Relaxed structures: Ga4PN3

In Ga4PN3, every Ga atom was replaced by B, Al or In. Each began in the structure of Ga4PN3, and the atoms and the lattice relaxed within its symmetry.

Al4PN3 (P-43m), held on the lattice of Ga4PN3, relaxed in PBE (VASP):
{"group": "P-43m", "cell": {"a": 4.8}, "sites": [["Al", "4e", 0.2718, 0.2718, 0.7282], ["N", "3c", 0, 0.5, 0.5], ["P", "1a", 0, 0, 0]]}
